Relaxed structures from a DFT study of interstitial Si in GaP (F-43m)

They can include metastable forms, forms that only their symmetry keeps from distorting, and reference structures, such as a clean host or a free molecule. Many lattices were held, and may come from another functional.

A supercell with the defect (32 Ga, 32 P and 1 Si atoms, charge +2), relaxed in r2SCAN:
65
Lattice="0 10.9335 0 -10.9335 0 0 0 0 10.9335" pbc="T T T"
Si -8.199 0.001 0
Ga -5.314 0 0
Ga -0.152 0 0
Ga -2.733 2.751 0
Ga -8.2 2.886 0
Ga -5.449 5.467 0
Ga -0.018 5.467 0
Ga -8.2 8.048 0
Ga -2.733 8.183 0
P -9.56 1.36 1.36
P -4.07 1.391 1.39
P -6.81 4.131 1.39
P -1.373 4.107 1.363
P -9.59 6.803 1.39
P -4.093 6.827 1.363
P -1.397 9.544 1.39
P -6.84 9.574 1.36
Ga -5.459 2.741 2.741
Ga -2.733 5.467 2.742
Ga -0.008 8.193 2.741
Ga -2.733 0 2.751
Ga -0.051 2.784 2.784
Ga -8.2 5.467 2.751
Ga -5.416 8.15 2.784
Ga -8.2 0 2.886
P -6.81 1.391 4.13
P -1.373 1.363 4.107
P -9.563 4.107 4.107
P -4.098 4.102 4.102
P -6.838 6.827 4.107
P -1.369 6.832 4.102
P -9.591 9.544 4.131
P -4.093 9.571 4.107
Ga -5.449 0 5.467
Ga -0.018 0 5.467
Ga -2.733 2.743 5.467
Ga -8.2 2.752 5.467
Ga -5.458 5.467 5.467
Ga -0.009 5.467 5.467
Ga -8.2 8.183 5.467
Ga -2.733 8.192 5.467
P -9.59 1.391 6.803
P -4.094 1.363 6.827
P -6.838 4.107 6.827
P -1.369 4.102 6.831
P -9.563 6.827 6.827
P -4.098 6.832 6.831
P -6.81 9.544 6.803
P -1.373 9.571 6.827
Ga -8.201 0 8.048
Ga -5.416 2.785 8.149
Ga -0.05 8.15 8.15
Ga -2.733 0 8.182
Ga -0.008 2.741 8.192
Ga -8.2 5.467 8.182
Ga -2.733 5.467 8.191
Ga -5.459 8.193 8.192
P -1.397 1.391 9.543
P -9.591 4.131 9.543
P -6.81 6.803 9.543
P -4.07 9.543 9.543
P -6.84 1.36 9.574
P -4.093 4.107 9.571
P -1.373 6.827 9.571
P -9.56 9.574 9.574

A supercell with the defect (108 Ga, 108 P and 1 Si atoms, charge +2), relaxed in r2SCAN:
217
Lattice="0 16.4002 0 -16.4002 0 0 0 0 16.4002" pbc="T T T"
Si -13.667 0 0
Ga -10.768 0 0
Ga -5.467 0 0
Ga -0.165 0.001 0
Ga -2.763 2.75 0.006
Ga -13.666 2.899 0
Ga -5.467 5.476 0
Ga -0.017 5.496 0.006
Ga -13.667 8.2 0
Ga -8.191 8.2 0
Ga -2.743 8.2 0
Ga -10.917 10.904 0.006
Ga -5.467 10.924 0
Ga -13.666 13.502 0
Ga -8.171 13.65 0.006
P -15.024 1.362 1.358
P -9.524 1.392 1.393
P -4.107 1.369 1.369
P -12.274 4.143 1.393
P -6.826 4.11 1.371
P -1.378 4.111 1.36
P -15.036 6.841 1.369
P -9.557 6.841 1.371
P -4.103 6.836 1.368
P -12.298 9.56 1.369
P -6.831 9.564 1.368
P -1.376 9.559 1.371
P -15.059 12.258 1.393
P -9.556 12.289 1.36
P -4.108 12.29 1.371
P -12.305 15.043 1.358
P -6.826 15.031 1.369
P -1.409 15.008 1.393
Ga -10.923 2.744 2.744
Ga -5.468 2.739 2.739
Ga -8.195 5.472 2.737
Ga -2.744 5.477 2.742
Ga -10.928 8.199 2.739
Ga -5.467 8.2 2.738
Ga -0.006 8.201 2.739
Ga -8.19 10.923 2.742
Ga -2.739 10.928 2.737
Ga -5.466 13.661 2.739
Ga -0.011 13.656 2.744
Ga -2.762 0.006 2.75
Ga -0.057 2.794 2.791
Ga -13.673 5.496 2.751
Ga -13.661 10.905 2.75
Ga -10.873 13.609 2.791
Ga -8.171 16.394 2.751
Ga -13.666 0.001 2.898
P -12.274 1.393 4.143
P -6.826 1.371 4.11
P -1.376 1.359 4.11
P -15.026 4.111 4.111
P -9.562 4.105 4.105
P -4.101 4.102 4.102
P -12.296 6.841 4.11
P -6.832 6.835 4.103
P -1.369 6.835 4.102
P -15.038 9.559 4.11
P -9.565 9.565 4.102
P -4.102 9.565 4.103
P -12.308 12.291 4.11
P -6.832 12.298 4.102
P -1.372 12.295 4.106
P -15.059 15.008 4.142
P -9.556 15.041 4.111
P -4.108 15.029 4.11
Ga -5.467 0 5.476
Ga -0.017 0.006 5.495
Ga -13.673 2.75 5.496
Ga -8.195 2.737 5.472
Ga -2.743 2.741 5.476
Ga -10.93 5.472 5.472
Ga -5.467 5.47 5.47
Ga -0.008 5.477 5.477
Ga -13.667 8.2 5.476
Ga -8.197 8.2 5.47
Ga -2.737 8.2 5.47
Ga -10.926 10.924 5.476
Ga -5.466 10.93 5.47
Ga -0.004 10.928 5.472
Ga -13.661 13.65 5.495
Ga -8.19 13.659 5.477
Ga -2.739 13.663 5.472
Ga -10.917 16.394 5.496
P -15.036 1.369 6.841
P -9.557 1.371 6.841
P -4.103 1.367 6.836
P -12.296 4.11 6.841
P -6.832 4.103 6.835
P -1.369 4.102 6.835
P -15.035 6.836 6.837
P -9.564 6.835 6.835
P -4.101 6.834 6.834
P -12.299 9.564 6.836
P -6.833 9.566 6.834
P -1.37 9.565 6.835
P -15.038 12.29 6.841
P -9.565 12.298 6.835
P -4.102 12.297 6.835
P -12.298 15.031 6.841
P -6.831 15.032 6.837
P -1.376 15.029 6.841
Ga -13.667 0 8.2
Ga -8.191 0.001 8.2
Ga -2.743 0 8.2
Ga -10.928 2.739 8.199
Ga -5.467 2.738 8.2
Ga -0.006 2.739 8.201
Ga -13.666 5.476 8.2
Ga -8.196 5.47 8.2
Ga -2.737 5.47 8.201
Ga -10.929 8.2 8.2
Ga -5.467 8.2 8.2
Ga -0.004 8.2 8.2
Ga -13.667 10.924 8.2
Ga -8.197 10.93 8.201
Ga -2.737 10.93 8.2
Ga -10.928 13.661 8.201
Ga -5.467 13.663 8.2
Ga -0.006 13.661 8.199
P -12.298 1.369 9.559
P -6.831 1.368 9.564
P -1.376 1.371 9.559
P -15.037 4.11 9.559
P -9.564 4.102 9.566
P -4.101 4.103 9.566
P -12.299 6.836 9.564
P -6.832 6.834 9.566
P -1.369 6.835 9.566
P -15.035 9.564 9.564
P -9.564 9.566 9.566
P -4.101 9.566 9.566
P -12.296 12.29 9.559
P -6.832 12.297 9.566
P -1.369 12.298 9.566
P -15.036 15.031 9.56
P -9.557 15.03 9.559
P -4.103 15.032 9.564
Ga -10.917 0.006 10.904
Ga -5.467 0.001 10.924
Ga -13.661 2.75 10.904
Ga -8.19 2.742 10.924
Ga -2.738 2.737 10.928
Ga -10.925 5.477 10.924
Ga -5.466 5.47 10.93
Ga -0.003 5.472 10.928
Ga -13.666 8.2 10.924
Ga -8.196 8.201 10.93
Ga -2.737 8.2 10.93
Ga -10.93 10.929 10.928
Ga -5.467 10.93 10.93
Ga -0.008 10.923 10.924
Ga -13.673 13.65 10.905
Ga -8.195 13.663 10.928
Ga -2.744 13.659 10.924
Ga -0.017 16.394 10.905
P -15.06 1.392 12.257
P -9.556 1.358 12.29
P -4.107 1.371 12.29
P -12.309 4.11 12.29
P -6.832 4.102 12.298
P -1.371 4.105 12.295
P -15.037 6.841 12.291
P -9.564 6.835 12.298
P -4.101 6.835 12.297
P -12.296 9.559 12.29
P -6.832 9.566 12.297
P -1.369 9.565 12.298
P -15.026 12.289 12.29
P -9.562 12.295 12.295
P -4.101 12.298 12.298
P -12.274 15.007 12.257
P -6.826 15.03 12.291
P -1.378 15.041 12.29
Ga -13.666 0 13.501
Ga -10.875 2.792 13.609
Ga -0.057 13.609 13.607
Ga -8.171 0.006 13.651
Ga -5.465 2.739 13.661
Ga -0.01 2.744 13.657
Ga -13.661 5.496 13.651
Ga -8.19 5.477 13.658
Ga -2.738 5.472 13.663
Ga -10.928 8.202 13.661
Ga -5.467 8.2 13.662
Ga -0.006 8.199 13.661
Ga -13.673 10.904 13.65
Ga -8.195 10.929 13.663
Ga -2.743 10.924 13.659
Ga -10.923 13.657 13.657
Ga -5.468 13.661 13.661
Ga -2.763 16.394 13.65
P -12.305 1.362 15.038
P -6.825 1.369 15.031
P -1.41 1.393 15.007
P -15.06 4.143 15.008
P -9.556 4.11 15.042
P -4.107 4.11 15.029
P -12.298 6.841 15.031
P -6.831 6.836 15.033
P -1.376 6.841 15.03
P -15.036 9.559 15.032
P -9.557 9.559 15.029
P -4.103 9.564 15.033
P -12.274 12.257 15.007
P -6.826 12.29 15.03
P -1.376 12.291 15.041
P -15.024 15.043 15.038
P -9.524 15.007 15.008
P -4.107 15.031 15.032
Ga -8.171 2.75 16.394
Ga -10.917 5.496 16.394
Ga -0.017 10.905 16.394
Ga -2.762 13.65 16.394

A supercell with the defect (32 Ga, 32 P and 1 Si atoms, charge +2), relaxed in HSE06 with r2SCAN's correction to the forces for the k-mesh:
65
Lattice="0 10.9251 0 -10.9251 0 0 0 0 10.9251" pbc="T T T"
Si -8.194 0 0.001
Ga -5.315 0 0
Ga -0.148 0 0
Ga -2.732 2.748 0.001
Ga -8.194 2.879 0
Ga -5.446 5.462 0.001
Ga -0.016 5.463 0.001
Ga -8.194 8.046 0
Ga -2.731 8.177 0.001
P -9.557 1.365 1.364
P -4.067 1.389 1.388
P -6.804 4.127 1.388
P -1.372 4.105 1.36
P -9.581 6.8 1.388
P -4.089 6.822 1.36
P -1.394 9.537 1.388
P -6.829 9.562 1.364
Ga -2.731 0 2.748
Ga -5.455 2.739 2.74
Ga -8.194 5.463 2.748
Ga -2.731 5.462 2.741
Ga -0.008 8.186 2.739
Ga -0.054 2.784 2.786
Ga -5.409 8.14 2.786
Ga -8.194 0 2.88
P -6.804 1.39 4.126
P -1.372 1.362 4.104
P -9.554 4.105 4.104
P -4.094 4.099 4.099
P -6.832 6.822 4.104
P -1.367 6.827 4.098
P -9.582 9.537 4.125
P -4.089 9.565 4.104
Ga -5.446 0 5.463
Ga -0.017 0 5.463
Ga -8.194 2.748 5.463
Ga -2.732 2.74 5.463
Ga -5.454 5.462 5.464
Ga -0.009 5.462 5.463
Ga -8.194 8.177 5.463
Ga -2.731 8.184 5.463
P -9.582 1.389 6.799
P -4.09 1.362 6.821
P -6.832 4.104 6.821
P -1.367 4.099 6.826
P -9.554 6.822 6.82
P -4.094 6.827 6.826
P -6.804 9.537 6.799
P -1.372 9.565 6.82
Ga -8.194 0 8.047
Ga -5.41 2.784 8.142
Ga -0.054 8.14 8.141
Ga -2.732 0 8.178
Ga -0.008 2.739 8.186
Ga -8.194 5.462 8.178
Ga -2.732 5.462 8.186
Ga -5.455 8.186 8.187
P -1.394 1.39 9.536
P -9.582 4.127 9.536
P -6.804 6.799 9.536
P -4.067 9.537 9.536
P -6.83 1.364 9.562
P -4.09 4.104 9.563
P -1.372 6.822 9.564
P -9.557 9.562 9.561

A supercell with the defect (32 Ga, 32 P and 1 Si atoms, charge +2), relaxed in PBEsol with r2SCAN's correction to the forces for the k-mesh:
65
Lattice="0 10.9486 0 -10.9486 0 0 0 0 10.9486" pbc="T T T"
Ga -5.329 0.001 0
Ga -0.147 -0.001 0.001
Ga -2.737 2.754 0
Ga -8.211 2.882 0
Ga -5.458 5.474 0
Ga -0.017 5.474 0.001
Ga -8.212 8.064 0.001
Ga -2.738 8.194 0.001
Si -8.215 10.945 0.004
P -9.577 1.368 1.365
P -4.074 1.394 1.392
P -6.818 4.137 1.392
P -1.375 4.114 1.364
P -9.604 6.814 1.393
P -4.098 6.836 1.364
P -6.844 9.584 1.365
P -1.398 9.556 1.393
Ga -5.467 2.745 2.745
Ga -2.738 5.474 2.747
Ga -0.008 8.203 2.746
Ga -2.738 -0.001 2.754
Ga -0.052 2.788 2.789
Ga -8.212 5.474 2.754
Ga -5.424 8.16 2.789
Ga -8.212 0 2.885
P -6.817 1.394 4.135
P -1.375 1.364 4.113
P -9.575 4.114 4.113
P -4.103 4.109 4.107
P -6.847 6.836 4.113
P -1.37 6.842 4.107
P -9.604 9.556 4.136
P -4.098 9.585 4.113
Ga -5.458 0 5.475
Ga -0.017 0 5.475
Ga -2.738 2.746 5.475
Ga -8.211 2.754 5.475
Ga -5.465 5.474 5.475
Ga -0.01 5.474 5.475
Ga -8.212 8.195 5.476
Ga -2.738 8.202 5.475
P -9.603 1.394 6.812
P -4.097 1.365 6.835
P -6.846 4.114 6.835
P -1.37 4.109 6.84
P -9.575 6.836 6.835
P -4.103 6.842 6.84
P -6.818 9.557 6.812
P -1.375 9.585 6.835
Ga -8.211 0 8.067
Ga -2.737 0 8.195
Ga -0.007 2.745 8.204
Ga -5.425 2.786 8.163
Ga -8.211 5.474 8.195
Ga -2.738 5.474 8.203
Ga -5.467 8.204 8.204
Ga -0.051 8.16 8.162
P -6.845 1.367 9.582
P -1.397 1.394 9.555
P -9.603 4.137 9.555
P -4.097 4.114 9.584
P -6.817 6.814 9.555
P -1.375 6.836 9.585
P -9.576 9.584 9.581
P -4.074 9.557 9.555
